Relaxed structures: Rb3AuGe4

In Rb3AuGe4, a fraction x of the Rb atoms was replaced by Cs. Every composition used one cell of 16 atoms with 6 of these sites, and the atoms and the lattice relaxed.

Rb3AuGe4 (Pmmn), relaxed in PBEsol (Quantum ESPRESSO):
{"group": "Pmmn", "origin": 2, "cell": {"a": 6.816, "b": 12.42, "c": 6.09}, "sites": [["Au", "2b", 0.25, 0.75, 0.6918], ["Ge", "4e", 0.25, 0.6395, 0.3288], ["Ge", "4f", 0.049, 0.75, 0.0572], ["Rb", "2a", 0.25, 0.25, 0.4318], ["Rb", "4e", 0.25, 0.0138, 0.8347]]}

CsRb5Au2Ge8 (Pmm2), relaxed in LDA (SIESTA):
{"group": "Pmm2", "cell": {"a": 6.785, "b": 12.017, "c": 6.07}, "sites": [["Au", "1b", 0, 0.5, 0.3045], ["Au", "1c", 0.5, 0, 0.6933], ["Cs", "1d", 0.5, 0.5, 0.4343], ["Ge", "2e", 0.2972, 0, 0.0602], ["Ge", "2f", 0.2028, 0.5, 0.9385], ["Ge", "2g", 0, 0.385, 0.6685], ["Ge", "2h", 0.5, 0.1154, 0.3302], ["Rb", "1a", 0, 0, 0.5725], ["Rb", "2g", 0, 0.234, 0.1628], ["Rb", "2h", 0.5, 0.2657, 0.8374]]}

Cs3Rb3Au2Ge8 (Pmm2), relaxed in LDA (SIESTA):
{"group": "Pmm2", "cell": {"a": 6.804, "b": 12.422, "c": 6.066}, "sites": [["Au", "1b", 0, 0.5, 0.3061], ["Au", "1c", 0.5, 0, 0.6921], ["Cs", "1d", 0.5, 0.5, 0.439], ["Cs", "2g", 0, 0.2339, 0.1638], ["Ge", "2e", 0.298, 0, 0.0591], ["Ge", "2f", 0.2029, 0.5, 0.9407], ["Ge", "2g", 0, 0.3888, 0.6707], ["Ge", "2h", 0.5, 0.1116, 0.3282], ["Rb", "1a", 0, 0, 0.5693], ["Rb", "2h", 0.5, 0.2628, 0.8342]]}

Cs5RbAu2Ge8 (Pm), relaxed in LDA (SIESTA):
{"group": "Pm", "cell": {"a": 6.076, "b": 6.922, "c": 12.483, "beta": 90.62}, "sites": [["Au", "1a", 0.698, 0, 0.5052], ["Au", "1b", 0.3023, 0.5, 0.999], ["Cs", "1a", 0.4342, 0, 0.9875], ["Cs", "1a", 0.8359, 0, 0.234], ["Cs", "1b", 0.1531, 0.5, 0.7336], ["Cs", "1b", 0.1626, 0.5, 0.2667], ["Cs", "1b", 0.5666, 0.5, 0.5084], ["Ge", "1a", 0.3327, 0, 0.3939], ["Ge", "1a", 0.3354, 0, 0.6158], ["Ge", "1b", 0.663, 0.5, 0.8856], ["Ge", "1b", 0.6695, 0.5, 0.1071], ["Ge", "2c", 0.0646, 0.1981, 0.5034], ["Ge", "2c", 0.9362, 0.3013, 0.996], ["Rb", "1a", 0.8451, 0, 0.7643]]}

Cs3AuGe4 (Pmmn), relaxed in PBEsol (Quantum ESPRESSO):
{"group": "Pmmn", "origin": 2, "cell": {"a": 7.101, "b": 12.938, "c": 6.103}, "sites": [["Au", "2b", 0.25, 0.75, 0.6975], ["Cs", "2a", 0.25, 0.25, 0.4361], ["Cs", "4e", 0.25, 0.0153, 0.8442], ["Ge", "4e", 0.25, 0.644, 0.3348], ["Ge", "4f", 0.0579, 0.75, 0.0628]]}
